Computed properties of ZrSi4Al2C3 (R3m)

This crystal was derived from ZrTi4Al2C3 (R3m; itself made from Ti5Al2C3 by substitution) by replacing Ti by Si.

Method
The geometry is from PBEsol (VASP, 520 eV cutoff) under symmetry constraints. Values from the machine-learned potential PET-OMat-S follow a separate relaxation.

Computing times, on virtual CPUs of a shared server
Method | k-points | One run
PBEsol (VASP) | 12×12×12 | 3.3 min on 4 CPUs
PET-OMat-S | n/a | under 1 s on 1 CPU
One run is the wall time to compute the 10-atom cell from scratch, at fixed geometry with those k-points, plus any analysis of its bands, orbitals and charges, which differs between methods.

A machine-learned potential finds that this structure, once disturbed, distorts and gains at least 289 meV per atom. The density of states is a broadened average over interpolated bands, and can be 20% or more from the value at the Fermi level itself. The formation energy's elemental references include diamond-cubic C.

Properties
Method | Formation energy (eV/atom) | Volume per atom (Å³) | Density of states at E_F (states/eV per atom)
PBEsol | 0.171 | 12.31 | 0.23
PET-OMat-S | 0.249 | 12.83 | n/a

It has no band gap in PBEsol.

Stability
At 0 K, PET-OMat-S finds it unstable, with imaginary vibration at the zone centre (down to 142i cm⁻¹). In PBEsol it is unstable against its elements.

Structure
The crystal is trigonal (R3m). Its primitive cell in POSCAR format:
ZrSi4Al2C3
1.0
1.4885 -2.5782 0
1.4885 2.5782 0
-1.4885 0.8594 16.0361
C Al Si Zr
3 2 4 1
Direct
0.7359 0.8679 0.6038
0.2984 0.1492 0.4477
0.9922 0.9961 0.9882
0.1933 0.5966 0.7899
0.7958 0.3979 0.1937
0.9985 0.4993 0.4978
0.3763 0.6881 0.0644
0.6127 0.3063 0.919
0.4348 0.2174 0.6522
0.5621 0.7811 0.3432